Relaxed structures: W3Mo3RuIr

One point defect at a time was put into W3Mo3RuIr: W vacancy; Ir vacancy; Ru-on-Ir antisite. The perfect cell has 32 atoms. Its lattice was held, and the atoms relaxed.

W3Mo3RuIr (R3), relaxed in r2SCAN:
{"group": "R3", "cell": {"a": 7.036, "c": 8.611}, "sites": [["Ir", "3a", 0, 0, 0.4961], ["Mo", "9b", 0.0013, 0.7525, 0.7505], ["Ru", "3a", 0, 0, 0.0042], ["W", "9b", 0.0817, 0.4148, 0.9161]]}

W3Mo3RuIr (R3), relaxed in PBEsol:
{"group": "R3", "cell": {"a": 7.003, "c": 8.571}, "sites": [["Ir", "3a", 0, 0, 0.5031], ["Mo", "9b", 0.0856, 0.6679, 0.9162], ["Ru", "3a", 0, 0, 0.9966], ["W", "9b", 0.0003, 0.2518, 0.7506]]}

W3Mo3RuIr (R3), relaxed in r2SCAN+SOC:
{"group": "R3", "cell": {"a": 7.037, "c": 8.612}, "sites": [["Ir", "3a", 0, 0, 0.504], ["Mo", "9b", 0.0857, 0.668, 0.9162], ["Ru", "3a", 0, 0, 0.9956], ["W", "9b", 0, 0.2518, 0.7506]]}

A neutral W vacancy in W3Mo3RuIr (R3), 32-atom cell, relaxed in r2SCAN:
31
Lattice="0 0 -8.6114 0 8.1246 2.8705 7.0361 -4.0623 2.8705" pbc="T T T"
Ir 0.032 4.097 -7.128
Mo 0.854 1.489 -6.462
W 2.667 -0.48 -5.065
W 5.289 -2.049 -5.012
W 1.769 4.06 -5.024
Ir 3.471 6.095 -4.307
Mo 4.408 0.501 -3.62
Mo 1.752 2.042 -3.576
Mo 4.407 3.549 -3.573
Mo 0.83 6.585 -3.542
Ru 0.007 4.114 -2.953
W 6.122 -1.565 -2.179
W 1.777 -0.017 -2.149
W 6.117 1.544 -2.108
W 2.679 4.561 -2.103
Ir 3.511 1.974 -1.39
Ir 0.019 8.091 -1.359
Mo 0.84 5.584 -0.768
Mo 4.434 -0.478 -0.704
Mo 0.832 2.578 -0.717
Mo 5.295 3.955 -0.63
Ru 0.044 -0.026 -0.056
Ru 3.463 6.106 0.002
W 2.661 0.554 0.709
W 2.67 3.509 0.724
W 6.124 -2.498 0.752
Mo 5.295 0.102 2.07
Mo 4.415 4.534 2.139
Mo 1.769 6.099 2.153
Ru 3.537 2.069 2.806
W 6.128 2.541 3.548

A neutral W vacancy in W3Mo3RuIr (R3), 32-atom cell, relaxed in PBEsol:
31
Lattice="0 0 -8.571 0 8.0861 2.857 7.0028 -4.043 2.857" pbc="T T T"
Ir 0.022 4.073 -7.112
Mo 0.849 1.484 -6.434
W 5.261 -2.035 -4.99
W 2.651 -0.484 -5.029
W 1.761 4.042 -4.998
Ir 3.473 6.075 -4.294
Mo 4.385 0.505 -3.606
Mo 1.747 2.027 -3.565
Mo 4.391 3.533 -3.55
Mo 0.837 6.552 -3.532
W 6.101 -1.556 -2.158
W 1.765 -0.015 -2.136
W 6.097 1.521 -2.1
W 2.654 4.538 -2.108
Ir 3.498 1.973 -1.383
Ir 0.008 8.045 -1.369
Mo 0.851 5.566 -0.756
Mo 4.401 -0.473 -0.717
Mo 0.834 2.56 -0.714
Mo 5.265 3.929 -0.625
Ru 6.998 0.058 -0.06
Ru 3.467 6.064 0.008
W 6.103 -2.483 0.735
W 2.642 0.545 0.707
W 2.649 3.498 0.722
Mo 5.265 0.113 2.057
Mo 4.389 4.506 2.142
Mo 1.759 6.069 2.141
Ru 3.517 2.059 2.795
Ru 0.032 8.058 2.817
W 6.104 2.536 3.536

A neutral Ir vacancy in W3Mo3RuIr (R3), 32-atom cell, relaxed in r2SCAN:
{"group": "R3", "cell": {"a": 14.072, "c": 8.611}, "sites": [["Ir", "9b", 0.1664, 0.3337, 0.8283], ["Mo", "9b", 0.0422, 0.7082, 0.0848], ["Mo", "9b", 0.0439, 0.2093, 0.0839], ["Mo", "9b", 0.1223, 0.0017, 0.7456], ["Mo", "9b", 0.1698, 0.4628, 0.0873], ["Ru", "3a", 0, 0, 0.0001], ["Ru", "9b", 0.1663, 0.3341, 0.338], ["W", "9b", 0.0002, 0.3746, 0.249], ["W", "9b", 0.0023, 0.8805, 0.2565], ["W", "9b", 0.0382, 0.8365, 0.5777], ["W", "9b", 0.167, 0.7075, 0.5832]]}

A neutral Ir vacancy in W3Mo3RuIr (R3), 32-atom cell, relaxed in PBEsol:
{"group": "R3", "cell": {"a": 14.006, "c": 8.571}, "sites": [["Ir", "9b", 0.1665, 0.3334, 0.8298], ["Mo", "9b", 0.0426, 0.7084, 0.0847], ["Mo", "9b", 0.0432, 0.2088, 0.0842], ["Mo", "9b", 0.1224, 0.0013, 0.7457], ["Mo", "9b", 0.1698, 0.4628, 0.0869], ["Ru", "3a", 0, 0, 0.9999], ["Ru", "9b", 0.1666, 0.3341, 0.3369], ["W", "9b", 0.0004, 0.3743, 0.2488], ["W", "9b", 0.0019, 0.8795, 0.2556], ["W", "9b", 0.039, 0.8363, 0.5788], ["W", "9b", 0.1673, 0.708, 0.583]]}

A neutral Ru-on-Ir antisite in W3Mo3RuIr (R3), 32-atom cell, relaxed in r2SCAN:
{"group": "R3", "cell": {"a": 14.072, "c": 8.611}, "sites": [["Ir", "9b", 0.167, 0.334, 0.8287], ["Mo", "9b", 0.0425, 0.7087, 0.0843], ["Mo", "9b", 0.0435, 0.2093, 0.0835], ["Mo", "9b", 0.1242, 0.0003, 0.75], ["Mo", "9b", 0.1664, 0.4573, 0.0836], ["Ru", "3a", 0, 0, 0.0044], ["Ru", "3a", 0, 0, 0.496], ["Ru", "9b", 0, 0.4999, 0.0048], ["W", "9b", 0.0002, 0.8749, 0.2506], ["W", "9b", 0.0004, 0.3746, 0.2497], ["W", "9b", 0.0403, 0.8339, 0.5823], ["W", "9b", 0.1668, 0.707, 0.5824]]}

A neutral Ru-on-Ir antisite in W3Mo3RuIr (R3), 32-atom cell, relaxed in PBEsol:
{"group": "R3", "cell": {"a": 14.006, "c": 8.571}, "sites": [["Ir", "9b", 0.1668, 0.3336, 0.83], ["Mo", "9b", 0.0427, 0.7088, 0.0841], ["Mo", "9b", 0.0431, 0.209, 0.0837], ["Mo", "9b", 0.1242, 0.0004, 0.7498], ["Mo", "9b", 0.1666, 0.4578, 0.0838], ["Ru", "3a", 0, 0, 0.0035], ["Ru", "3a", 0, 0, 0.4965], ["Ru", "9b", 0.1666, 0.3333, 0.337], ["W", "9b", 0.0001, 0.8747, 0.2503], ["W", "9b", 0.0003, 0.3744, 0.2495], ["W", "9b", 0.0406, 0.8337, 0.5826], ["W", "9b", 0.1669, 0.7074, 0.5826]]}

A neutral Ru-on-Ir antisite in W3Mo3RuIr (R3), 32-atom cell, relaxed in r2SCAN+SOC:
{"group": "R3", "cell": {"a": 14.074, "c": 8.612}, "sites": [["Ir", "9b", 0.0008, 0.5003, 0.5045], ["Mo", "9b", 0.0003, 0.1243, 0.25], ["Mo", "9b", 0.0005, 0.6247, 0.2491], ["Mo", "9b", 0.0424, 0.2093, 0.5831], ["Mo", "9b", 0.1676, 0.4573, 0.5832], ["Ru", "3a", 0, 0, 0.5037], ["Ru", "3a", 0, 0, 0.9957], ["Ru", "9b", 0.1666, 0.3334, 0.3286], ["W", "9b", 0.0403, 0.8334, 0.0843], ["W", "9b", 0.0413, 0.3336, 0.0837], ["W", "9b", 0.1253, 0.1251, 0.7495], ["W", "9b", 0.1672, 0.7071, 0.0843]]}
